Relaxed structures: SiO2

One point defect at a time was put into SiO2: O vacancy (site 4 of 4); Si vacancy (site 1 of 2). The perfect cell has 36 atoms. Its lattice was held, and the atoms relaxed.

SiO2 (Pmma), relaxed in PBEsol+D3 (SIESTA):
{"group": "Pmma", "cell": {"a": 5.271, "b": 7.308, "c": 8.249}, "sites": [["O", "2a", 0, 0, 0], ["O", "2f", 0.25, 0.5, 0.3704], ["O", "4h", 0, 0.2141, 0.5], ["O", "4k", 0.25, 0.1859, 0.2222], ["Si", "2e", 0.25, 0, 0.1136], ["Si", "4k", 0.25, 0.2804, 0.4001]]}

A neutral O vacancy (site 4 of 4) in SiO2 (Pmma), 36-atom cell, relaxed in HSE06 (our DFT code):
35
Lattice="5.237 7.5 0 5.237 -7.5 0 -5.237 0 -8.0887" pbc="T T T"
O -0.001 -7.273 -7.916
O -2.617 0.227 -7.916
Si 1.309 0.003 -7.216
Si -3.928 0.276 -6.928
O 1.309 -1.317 -6.283
O 1.309 1.366 -6.33
O 1.309 6.431 -5.995
O 1.309 -3.85 -5.51
O 1.309 3.861 -5.345
Si 1.309 -5.451 -5.132
Si 1.309 -2.295 -5.006
Si 1.309 2.273 -4.992
Si 1.309 5.382 -4.762
O 2.625 -5.721 -4.198
O 5.231 1.779 -4.198
O 0 -1.964 -4.119
O 2.619 -1.964 -4.119
O -0.004 1.922 -4.125
O 2.622 1.922 -4.125
O 5.235 -1.877 -3.842
O 2.621 5.623 -3.842
Si 3.894 -5.351 -3.255
Si 3.961 2.149 -3.255
Si 3.842 -2.245 -3.102
Si 4.014 5.255 -3.102
O 3.821 -3.82 -2.735
O 4.034 3.68 -2.735
O 3.95 -6.279 -1.942
O 3.906 1.222 -1.942
O 3.673 -1.371 -1.745
O 4.183 6.129 -1.745
Si 3.842 0.003 -0.883
Si 9.25 0.003 -0.883
O 5.226 -0.034 -0.054
O 7.867 -0.034 -0.054

A neutral O vacancy (site 4 of 4) in SiO2 (Pmma), 36-atom cell, relaxed in PBEsol (VASP):
35
Lattice="5.2618 7.4912 0 5.2618 -7.4912 0 -5.2618 0 -8.1484" pbc="T T T"
O -0.002 -7.257 -7.969
O -2.629 0.235 -7.969
Si 1.315 0.007 -7.276
Si -3.946 0.288 -6.976
O 1.315 1.383 -6.395
O 1.315 -1.315 -6.335
O 1.315 6.432 -6.03
O 1.315 -3.844 -5.538
O 1.315 3.865 -5.368
Si 1.315 -5.457 -5.173
Si 1.315 -2.279 -5.036
Si 1.315 2.265 -5.03
Si 1.315 5.392 -4.779
O 2.638 -5.747 -4.237
O 5.255 1.744 -4.237
O -0.004 1.893 -4.165
O 2.635 1.893 -4.165
O -0.001 -1.932 -4.149
O 2.632 -1.932 -4.149
O 5.26 -1.847 -3.854
O 2.632 5.644 -3.854
Si 3.912 -5.36 -3.292
Si 3.98 2.131 -3.292
Si 3.856 -2.234 -3.125
Si 4.037 5.257 -3.125
O 3.833 -3.821 -2.773
O 4.06 3.671 -2.773
O 3.971 -6.275 -1.96
O 3.921 1.217 -1.96
O 3.676 -1.386 -1.743
O 4.217 6.105 -1.743
Si 3.856 0 -0.887
Si 9.298 0 -0.887
O 5.251 -0.036 -0.059
O 7.904 -0.036 -0.059

A neutral O vacancy (site 4 of 4) in SiO2 (Pmma), 36-atom cell, relaxed in r2SCAN (our DFT code):
35
Lattice="5.2364 7.4433 0 5.2364 -7.4433 0 -5.2364 0 -8.1243" pbc="T T T"
O -0.001 -7.214 -7.948
O -2.617 0.229 -7.948
Si 1.309 0.008 -7.256
Si -3.927 0.282 -6.96
O 1.309 1.376 -6.377
O 1.309 -1.303 -6.313
O 1.309 6.384 -6.019
O 1.309 -3.816 -5.497
O 1.309 3.837 -5.326
Si 1.309 -5.424 -5.152
Si 1.309 -2.254 -5.015
Si 1.309 2.241 -5.01
Si 1.309 5.364 -4.762
O 2.624 -5.717 -4.221
O 5.231 1.726 -4.221
O -0.004 1.865 -4.153
O 2.622 1.865 -4.153
O -0.001 -1.907 -4.134
O 2.619 -1.907 -4.134
O 5.235 -1.821 -3.844
O 2.62 5.622 -3.844
Si 3.895 -5.333 -3.285
Si 3.96 2.11 -3.285
Si 3.839 -2.213 -3.119
Si 4.016 5.23 -3.119
O 3.821 -3.795 -2.789
O 4.034 3.648 -2.789
O 3.951 -6.235 -1.953
O 3.903 1.209 -1.953
O 3.661 -1.379 -1.738
O 4.194 6.064 -1.738
Si 3.839 -0.001 -0.884
Si 9.252 -0.001 -0.884
O 5.226 -0.036 -0.06
O 7.865 -0.036 -0.06

A neutral O vacancy (site 4 of 4) in SiO2 (Pmma), 36-atom cell, relaxed in PBEsol+D3 (SIESTA):
35
Lattice="5.2707 7.3079 0 5.2707 -7.3079 0 -5.2707 0 -8.2495" pbc="T T T"
O -0.008 -7.048 -8.05
O -2.628 0.26 -8.05
Si 1.318 0.026 -7.386
Si -3.953 0.311 -7.051
O 1.318 1.434 -6.543
O 1.318 -1.292 -6.43
O 1.318 6.26 -6.103
O 1.318 -3.744 -5.526
O 1.318 3.778 -5.284
Si 1.318 -5.372 -5.236
Si 1.318 -2.165 -5.063
Si 1.318 2.155 -5.074
Si 1.318 5.33 -4.757
O 2.642 -5.737 -4.313
O 5.264 1.571 -4.313
O -0.007 -1.747 -4.202
O 2.642 -1.747 -4.202
O -0.003 1.671 -4.249
O 2.638 1.671 -4.249
O 5.273 -1.639 -3.839
O 2.633 5.669 -3.839
Si 3.923 -5.298 -3.39
Si 3.983 2.01 -3.39
Si 3.856 -2.127 -3.178
Si 4.05 5.181 -3.178
O 3.859 -3.735 -2.932
O 4.047 3.573 -2.932
O 3.978 -6.111 -1.983
O 3.928 1.197 -1.983
O 3.623 -1.416 -1.717
O 4.283 5.892 -1.717
Si 3.848 -0.01 -0.89
Si 9.329 -0.01 -0.89
O 5.263 -0.048 -0.082
O 7.914 -0.048 -0.082

A neutral Si vacancy (site 1 of 2) in SiO2 (Pmma), 36-atom cell, spin-polarized, relaxed in HSE06 (our DFT code):
{"group": "Fmm2", "cell": {"a": 10.474, "b": 15.0, "c": 16.177}, "sites": [["O", "8b", 0.25, 0.25, 0.2035], ["O", "8c", 0, 0.0813, 0.9881], ["O", "8c", 0, 0.089, 0.4882], ["O", "8c", 0, 0.2472, 0.0463], ["O", "8d", 0.122, 0, 0.3737], ["O", "8d", 0.1252, 0, 0.8753], ["O", "16e", 0.1247, 0.1241, 0.6244], ["O", "16e", 0.1253, 0.121, 0.1263], ["O", "16e", 0.2494, 0.0892, 0.7622], ["Si", "4a", 0, 0, 0.4327], ["Si", "8c", 0, 0.1428, 0.0724], ["Si", "8c", 0, 0.1482, 0.5707], ["Si", "8d", 0.246, 0, 0.3169], ["Si", "16e", 0.2492, 0.1463, 0.6785]]}

A neutral Si vacancy (site 1 of 2) in SiO2 (Pmma), 36-atom cell, spin-polarized, relaxed in PBEsol (VASP):
{"group": "Fmm2", "cell": {"a": 10.524, "b": 14.982, "c": 16.297}, "sites": [["O", "8b", 0.25, 0.25, 0.2039], ["O", "8c", 0, 0.0734, 0.9911], ["O", "8c", 0, 0.0903, 0.4858], ["O", "8c", 0, 0.2436, 0.0446], ["O", "8d", 0.1229, 0, 0.8808], ["O", "8d", 0.1235, 0, 0.3722], ["O", "16e", 0.1248, 0.1253, 0.6215], ["O", "16e", 0.125, 0.1187, 0.1285], ["O", "16e", 0.242, 0.0888, 0.7621], ["Si", "4a", 0, 0, 0.4309], ["Si", "8c", 0, 0.1387, 0.0732], ["Si", "8c", 0, 0.1505, 0.5681], ["Si", "8d", 0.2477, 0, 0.8186], ["Si", "16e", 0.2476, 0.1458, 0.6781]]}

A neutral Si vacancy (site 1 of 2) in SiO2 (Pmma), 36-atom cell, spin-polarized, relaxed in r2SCAN (our DFT code):
{"group": "Fmm2", "cell": {"a": 10.473, "b": 14.887, "c": 16.249}, "sites": [["O", "8b", 0.25, 0.25, 0.1999], ["O", "8c", 0, 0.0823, 0.9868], ["O", "8c", 0, 0.0899, 0.4878], ["O", "8c", 0, 0.2469, 0.05], ["O", "8d", 0.1225, 0, 0.374], ["O", "8d", 0.1236, 0, 0.8756], ["O", "16e", 0.1246, 0.1207, 0.6243], ["O", "16e", 0.1249, 0.1173, 0.1266], ["O", "16e", 0.2487, 0.0898, 0.7628], ["Si", "4a", 0, 0, 0.4327], ["Si", "8c", 0, 0.1405, 0.0724], ["Si", "8c", 0, 0.1471, 0.5715], ["Si", "8d", 0.2466, 0, 0.3174], ["Si", "16e", 0.2494, 0.1448, 0.6775]]}

A neutral Si vacancy (site 1 of 2) in SiO2 (Pmma), 36-atom cell, spin-polarized, relaxed in PBEsol+D3 (SIESTA):
{"group": "Fmm2", "cell": {"a": 10.541, "b": 14.616, "c": 16.499}, "sites": [["O", "8b", 0.25, 0.25, 0.1943], ["O", "8c", 0, 0.0714, 0.9913], ["O", "8c", 0, 0.0943, 0.4824], ["O", "8c", 0, 0.2421, 0.0526], ["O", "8d", 0.121, 0, 0.8835], ["O", "8d", 0.1238, 0, 0.3703], ["O", "16e", 0.1246, 0.1066, 0.1308], ["O", "16e", 0.1251, 0.1145, 0.6196], ["O", "16e", 0.2366, 0.0922, 0.764], ["Si", "4a", 0, 0, 0.4292], ["Si", "8c", 0, 0.1326, 0.0765], ["Si", "8c", 0, 0.1474, 0.5692], ["Si", "8d", 0.2438, 0, 0.8195], ["Si", "16e", 0.2465, 0.1412, 0.6756]]}
